Relaxed structures: ZrGe2N4

In ZrGe2N4, one Zr atom in 4 was replaced by Sc, V or Sn. All runs used one cell of 28 atoms, in which the atoms and the lattice relaxed.

Sc substituting for Zr in ZrGe2N4 (Cc), 1 in 4, spin-polarized, relaxed in HSE06:
28
Lattice="-6.4407 0.0102 0.2788 -0.1902 -4.9571 5.1592 -0.2047 4.9822 5.1827" pbc="T T T"
Ge -0.068 0.552 1.751
N -1.706 -0.183 2.509
N -4.964 0.187 2.873
N -3.074 2.449 3.195
N -6.241 -2.54 3.38
Zr -1.378 3.29 3.792
Ge -1.093 -3.505 3.902
Zr -4.519 -1.663 3.854
Ge -4.305 1.468 4.019
Ge -1.767 -0.553 4.391
N -2.341 -2.313 4.568
N -5.562 2.651 4.728
N -3.441 0.166 5.165
N -6.607 -4.734 5.307
N -0.244 -0.145 5.257
N -3.428 4.818 5.358
N -1.554 2.557 5.735
N -4.793 -2.402 5.846
Sc -2.975 -3.308 6.48
Ge -2.794 3.562 6.53
Zr -6.281 1.713 6.593
Ge -6.044 -1.396 6.698
Ge -3.467 0.572 7.043
N -0.803 -2.626 7.101
N -4.043 2.351 7.212
N -5.123 -0.161 7.807
N -1.913 0.217 7.89
Ge -5.173 -0.529 9.706

Sc substituting for Zr in ZrGe2N4 (Cc), 1 in 4, spin-polarized, relaxed in PBEsol:
28
Lattice="-6.4401 -0.008 0.2806 -0.2058 -4.9708 5.1553 -0.1936 4.9623 5.1476" pbc="T T T"
Ge -6.506 0.544 2.017
N -1.718 -0.171 2.499
N -4.952 0.138 2.851
N -3.088 2.467 3.189
N -6.29 -2.529 3.359
Zr -1.342 3.294 3.787
Ge -1.114 -3.517 3.891
Zr -4.521 -1.69 3.944
Ge -4.319 1.443 3.991
Ge -1.75 -0.561 4.371
N -2.359 -2.322 4.559
N -5.573 2.635 4.713
N -0.223 -4.804 5.006
N -3.435 0.154 5.13
N -3.374 4.786 5.294
N -6.631 -0.183 5.489
N -1.569 2.496 5.716
N -4.794 -2.49 5.842
Sc -3.008 -3.306 6.44
Ge -2.811 3.531 6.517
Zr -6.247 1.66 6.575
Ge -6.019 -1.472 6.672
Ge -3.462 0.538 7.012
N -0.833 -2.64 7.096
N -4.062 2.315 7.206
N -5.138 -0.169 7.782
N -1.888 0.171 7.828
Ge -5.167 -0.556 9.673

Sc substituting for Zr in ZrGe2N4 (Cc), 1 in 4, spin-polarized, relaxed in r2SCAN:
28
Lattice="-6.4576 0.0086 0.2793 -0.1921 -4.9693 5.1655 -0.2041 4.994 5.1889" pbc="T T T"
Ge -0.069 0.557 1.754
N -1.712 -0.181 2.512
N -4.974 0.189 2.872
N -3.086 2.458 3.196
N -6.266 -2.543 3.387
Zr -1.375 3.302 3.797
Ge -1.1 -3.512 3.909
Zr -4.529 -1.666 3.875
Ge -4.319 1.475 4.021
Ge -1.767 -0.556 4.398
N -2.348 -2.317 4.575
N -5.577 2.659 4.733
N -3.447 0.171 5.171
N -6.634 -4.754 5.313
N -0.233 -0.153 5.255
N -3.43 4.822 5.357
N -1.562 2.559 5.745
N -4.805 -2.42 5.854
Sc -2.99 -3.317 6.483
Ge -2.803 3.567 6.54
Zr -6.294 1.71 6.603
Ge -6.051 -1.412 6.702
N -0.808 -2.632 7.108
Ge -3.476 0.574 7.054
N -4.055 2.355 7.226
N -5.141 -0.159 7.817
N -1.914 0.222 7.893
Ge -5.187 -0.53 9.721

V substituting for Zr in ZrGe2N4 (Cc), 1 in 4, spin-polarized, relaxed in HSE06:
28
Lattice="-6.4048 -0.0044 0.2526 -0.1797 -4.969 5.1463 -0.1749 4.9258 5.1052" pbc="T T T"
N -3.184 -0.08 0.214
Ge -0.117 0.529 1.748
N -1.672 -0.253 2.537
N -4.97 0.133 2.833
N -3.003 2.341 2.975
N -6.256 -2.56 3.329
Zr -1.303 3.248 3.691
Ge -1.091 -3.541 3.926
Zr -4.529 -1.688 3.85
Ge -4.238 1.416 3.912
Ge -1.729 -0.61 4.392
N -2.332 -2.373 4.641
N -5.446 2.625 4.654
N -0.189 -4.8 5.015
N -3.382 0.163 5.087
N -6.566 -0.238 5.463
N -1.556 2.482 5.594
N -4.688 -2.504 5.791
V -3.169 -3.185 6.343
Zr -6.233 1.65 6.5
Ge -2.741 3.533 6.453
Ge -5.915 -1.477 6.649
Ge -3.417 0.541 6.959
N -0.739 -2.656 7.061
N -3.984 2.316 7.143
N -5.038 -0.211 7.748
N -1.871 0.157 7.799
Ge -5.098 -0.548 9.646

V substituting for Zr in ZrGe2N4 (Cc), 1 in 4, spin-polarized, relaxed in PBEsol:
28
Lattice="-6.3921 -0.012 0.266 -0.1964 -4.9559 5.1363 -0.179 4.9313 5.1135" pbc="T T T"
N -3.158 -0.066 0.208
Ge -0.117 0.52 1.736
N -1.713 -0.204 2.52
N -4.947 0.118 2.83
N -3.012 2.371 2.996
N -6.268 -2.528 3.341
Zr -1.291 3.252 3.708
Ge -1.108 -3.525 3.92
Zr -4.514 -1.691 3.894
Ge -4.25 1.422 3.92
Ge -1.731 -0.588 4.386
N -2.351 -2.36 4.647
N -5.462 2.629 4.669
N -0.215 -4.804 4.998
N -3.397 0.156 5.09
N -6.532 -0.23 5.45
N -1.574 2.467 5.607
N -4.677 -2.53 5.825
V -3.11 -3.2 6.368
Zr -6.218 1.649 6.534
Ge -2.759 3.527 6.464
Ge -5.922 -1.488 6.655
N -0.798 -2.651 7.038
Ge -3.418 0.542 6.96
N -4.008 2.318 7.165
N -5.058 -0.189 7.75
N -1.852 0.166 7.781
Ge -5.106 -0.526 9.646

V substituting for Zr in ZrGe2N4 (Cc), 1 in 4, spin-polarized, relaxed in r2SCAN:
28
Lattice="-6.4172 -0.0068 0.2562 -0.1844 -4.9754 5.1537 -0.1755 4.9427 5.1228" pbc="T T T"
Ge -0.117 0.532 1.749
N -1.688 -0.238 2.537
N -4.977 0.137 2.837
N -3.014 2.355 2.998
N -6.274 -2.561 3.339
Zr -1.303 3.263 3.706
Ge -1.097 -3.542 3.931
Zr -4.535 -1.692 3.87
Ge -4.253 1.422 3.925
Ge -1.735 -0.605 4.401
N -2.339 -2.374 4.648
N -5.462 2.634 4.668
N -0.194 -4.806 5.021
N -3.393 0.167 5.103
N -3.361 4.858 5.33
N -6.577 -0.239 5.471
N -1.562 2.495 5.617
N -4.698 -2.511 5.815
V -3.158 -3.197 6.372
Zr -6.245 1.655 6.524
Ge -2.751 3.543 6.473
Ge -5.932 -1.482 6.663
Ge -3.425 0.548 6.979
N -0.757 -2.659 7.068
N -3.996 2.325 7.166
N -5.055 -0.207 7.766
N -1.871 0.171 7.812
Ge -5.111 -0.543 9.67

Sn substituting for Zr in ZrGe2N4 (Cc), 1 in 4, relaxed in HSE06:
28
Lattice="-6.4785 0.016 0.2665 -0.1751 -5.0022 5.1976 -0.2026 4.9349 5.132" pbc="T T T"
Ge -0.09 0.542 1.757
N -1.677 -0.251 2.55
N -5.037 0.164 2.885
N -3.064 2.381 3.109
N -6.342 -2.533 3.288
Zr -1.325 3.264 3.749
Ge -1.045 -3.553 3.909
Zr -4.614 -1.686 3.885
Ge -4.3 1.428 3.986
Ge -1.764 -0.588 4.427
N -2.305 -2.383 4.613
N -5.527 2.651 4.703
N -0.179 -4.822 5.049
N -3.429 0.158 5.146
N -0.22 -0.224 5.282
N -3.438 4.799 5.393
N -1.572 2.489 5.637
N -4.868 -2.473 5.755
Sn -3.125 -3.257 6.388
Zr -6.299 1.672 6.524
Ge -2.766 3.488 6.528
Ge -6.005 -1.482 6.69
Ge -3.48 0.52 7.038
N -0.757 -2.685 7.146
N -4.033 2.302 7.205
N -5.12 -0.211 7.821
N -1.946 0.119 7.899
Ge -5.181 -0.562 9.716

Sn substituting for Zr in ZrGe2N4 (Cc), 1 in 4, relaxed in PBEsol:
28
Lattice="-6.4634 0.0079 0.2672 -0.1815 -4.9914 5.1964 -0.196 4.9384 5.1448" pbc="T T T"
Ge -0.073 0.54 1.75
N -1.695 -0.219 2.535
N -4.989 0.155 2.868
N -3.076 2.431 3.148
N -6.342 -2.498 3.295
Zr -1.31 3.274 3.792
Ge -1.058 -3.536 3.904
Zr -4.592 -1.687 3.91
Ge -4.303 1.435 4.001
Ge -1.751 -0.576 4.423
N -2.331 -2.369 4.602
N -5.542 2.654 4.72
N -0.198 -4.823 5.044
N -3.434 0.142 5.149
N -3.379 4.794 5.357
N -6.645 -0.208 5.523
N -1.578 2.457 5.664
N -4.868 -2.517 5.772
Sn -3.093 -3.264 6.43
Ge -2.768 3.482 6.54
Zr -6.268 1.664 6.559
Ge -5.998 -1.491 6.699
Ge -3.46 0.518 7.041
N -0.789 -2.678 7.16
N -4.047 2.301 7.221
N -5.126 -0.187 7.819
N -1.899 0.124 7.875
Ge -5.163 -0.547 9.717

Sn substituting for Zr in ZrGe2N4 (Cc), 1 in 4, relaxed in r2SCAN:
28
Lattice="-6.4884 0.0138 0.2685 -0.1782 -5.008 5.2083 -0.202 4.9495 5.1512" pbc="T T T"
Ge -0.085 0.543 1.76
N -1.689 -0.242 2.551
N -5.038 0.169 2.889
N -3.076 2.399 3.134
N -6.355 -2.533 3.302
Zr -1.326 3.277 3.772
Ge -1.053 -3.553 3.915
Zr -4.618 -1.689 3.904
Ge -4.312 1.437 4.001
Ge -1.767 -0.586 4.438
N -2.318 -2.383 4.616
N -5.543 2.66 4.718
N -0.185 -4.827 5.06
N -3.438 0.16 5.162
N -0.213 -0.228 5.286
N -3.432 4.808 5.399
N -1.577 2.495 5.665
N -4.871 -2.483 5.783
Sn -3.114 -3.265 6.419
Ge -2.775 3.497 6.549
Zr -6.306 1.673 6.553
Ge -6.016 -1.488 6.709
Ge -3.485 0.526 7.059
N -0.772 -2.688 7.16
N -4.045 2.31 7.227
N -5.136 -0.204 7.841
N -1.94 0.131 7.91
Ge -5.19 -0.556 9.743
